Computed properties of VMn2AlO6 (R3)

This crystal was derived from VCr2AlO6 (R3; itself made from CrVO3 by substitution) by replacing Cr by Mn.

Method
The DFT code relaxed the cell in PBE, with the DFT code's soft PAW datasets, plane waves to 420 eV, Gaussian smearing of 0.02 eV. A copy was also relaxed with the machine-learned potential PET-OMat-S.

Computing times, on virtual CPUs of a shared Intel Xeon (Granite Rapids) server
Method | k-points | One run
PBE | 7×7×7 | 1.9 min on 2 CPUs
r2SCAN | 7×7×7 | 2.8 min on 6 CPUs
PET-OMat-S | n/a | under 1 s on 1 CPU
One run is the wall time to compute the 10-atom cell from scratch, at fixed geometry with those k-points, plus any analysis of its bands, orbitals and charges, which differs between methods.

A machine-learned potential finds that this structure, once disturbed, distorts and gains at least 9 meV per atom. PBE often misses the gap of magnetic compounds like this one. The formation energy's elemental references include antiferromagnetic fcc Mn. Bulk VMn2AlO6 was computed with parallel spins. At its relaxed geometry under PBE, the lower of two antiparallel starts ends about 20 meV per magnetic atom lower, so the moment, gap and stability given are not the ground state's.

Structure
data_VMn2AlO6
_symmetry_space_group_name_H-M 'R3'
_symmetry_Int_Tables_number 146
_cell_length_a 5.036
_cell_length_b 5.036
_cell_length_c 13.613
_cell_angle_alpha 90
_cell_angle_beta 90
_cell_angle_gamma 120
loop_
_atom_site_label
_atom_site_fract_x
_atom_site_fract_y
_atom_site_fract_z
O1 0.3187 0.0319 0.2491
O2 0.6451 0.0184 0.0862
Al1 0 0 0.8504
V1 0 0 0.3534
Mn1 0 0 0.1486
Mn2 0 0 0.6418

Properties
Method | Formation energy (eV/atom) | Spin moment per atom (μB) | Volume per atom (Å³) | Bulk modulus (GPa)
PBE | −2.088 | 1.00 | 9.97 | n/a
PET-OMat-S | n/a | n/a | 10.27 | 158

It has no band gap in PBE. The hybrid HSEsol in a DFT program has no result, as its electronic state failed the program's own checks.

Stability
At 0 K, PBE finds no imaginary vibration at the zone centre.